Computed properties of AuGaGeTe4 (Aem2)

This crystal was built from AuGaGeSe4 (I-4; itself made from CuAlGeSe4 by substitution) by replacing Se by Te, then rearranging the Ge and Au atoms into a pattern of space group Aem2.

The geometry is from PBE (420 eV cutoff) under symmetry constraints. Values from the machine-learned potential PET-MAD-S 1.6 follow a separate relaxation.

Computing times, on virtual CPUs of a shared Intel Xeon (Granite Rapids) server
Method | k-points | One run
PBE | 5×5×4 | 3.8 min on 2 CPUs
PET-MAD-S 1.6 | n/a | under 1 s on 1 CPU
One run is the wall time to compute the 14-atom cell from scratch, at fixed geometry with those k-points, plus any analysis of its bands, orbitals and charges, which differs between methods.

The density of states is a broadened average over interpolated bands, and can be 20% or more from the value at the Fermi level itself.

data_AuGaGeTe4
_symmetry_space_group_name_H-M 'Aem2'
_symmetry_Int_Tables_number 39
_cell_length_a 8.633
_cell_length_b 8.669
_cell_length_c 12.005
_cell_angle_alpha 90
_cell_angle_beta 90
_cell_angle_gamma 90
loop_
_atom_site_label
_atom_site_fract_x
_atom_site_fract_y
_atom_site_fract_z
Ga1 0.2559 0.25 0.2509
Ge1 0 0 0.4902
Au1 0.5 0 0.0083
Te1 0.7487 0.0196 0.3626
Te2 0.5217 0.25 0.1469
Te3 0.0165 0.25 0.6285

At 0 K, PET-MAD-S 1.6 finds a vibration that is very soft or unstable. In PBE another ordering, of space group C2, lies 49 meV/atom lower.

Property | PBE | PET-MAD-S 1.6
Formation energy (eV/atom) | −0.118 | −0.135
Volume per atom (Å³) | 32.09 | 31.30
Density of states within 0.4 eV of E_F (states/eV per atom) | 0.32 | n/a

It has no band gap in PBE.